Computed properties of Ca2Y4Pt5Au (I4/mmm)

This crystal was derived from CaY2Au3 (P4/mmm) by replacing 83.3% of the Au by Pt in an ordered pattern.

Method
We optimised the atoms and lattice with plane-wave r2SCAN in our DFT code, keeping the symmetry. For comparison we relaxed it with PBEsol (our DFT code) and the machine-learned potential PET-MAD-S 1.6.

Computing times, on virtual CPUs of a shared AMD EPYC server
Method | k-points | One run
r2SCAN (our DFT code) | 6×6×6 | 70 s on 1 CPU
PBEsol (our DFT code) | 6×6×6 | 45 s on 1 CPU
revTPSS (VASP) | 6×6×6 | not given
PET-MAD-S 1.6 | n/a | under 1 s on 1 CPU
One run is the wall time to compute the 12-atom cell from scratch, at fixed geometry with those k-points, plus any analysis of its bands, orbitals and charges, which differs between methods.

r2SCAN: This metal's phonons change too much with the k-mesh or smearing to give. The density of states is a broadened average over interpolated bands, and can be 20% or more from the value at the Fermi level itself.

Properties
Property | Method and value
Formation energy (eV/atom) | r2SCAN gives −1.146, PBEsol gives −1.025, PET-MAD-S 1.6 gives −1.150
Volume per atom (Å³) | r2SCAN gives 21.53, PBEsol gives 20.94, PET-MAD-S 1.6 gives 21.63
Bulk modulus (GPa) | PBEsol gives 92, PET-MAD-S 1.6 gives 73
Density of states within 0.4 eV of E_F (states/eV per atom) | r2SCAN gives 0.50, PBEsol gives 0.51

It has no band gap in r2SCAN.

Stability
At 0 K, r2SCAN finds no imaginary vibration at the zone centre. Its r2SCAN energy of mixing from CaY2Au3 and CaY2Pt3 in the P4/mmm structure is +8 meV/atom.

Structure
The crystal is tetragonal (I4/mmm). Its primitive cell in fractional coordinates:
a, b, c = 4.943, 4.943, 11.137 Å; α, β, γ = 102.82°, 102.82°, 90°
Ca 0 0 0
Ca 0.5 0.5 0
Y 0.164 0.164 0.328
Y 0.664 0.664 0.328
Y 0.336 0.336 0.672
Y 0.836 0.836 0.672
Pt 0.25 0.75 0.5
Pt 0.0896 0.5896 0.1793
Pt 0.5907 0.0907 0.1814
Pt 0.4104 0.9104 0.8207
Pt 0.9093 0.4093 0.8186
Au 0.75 0.25 0.5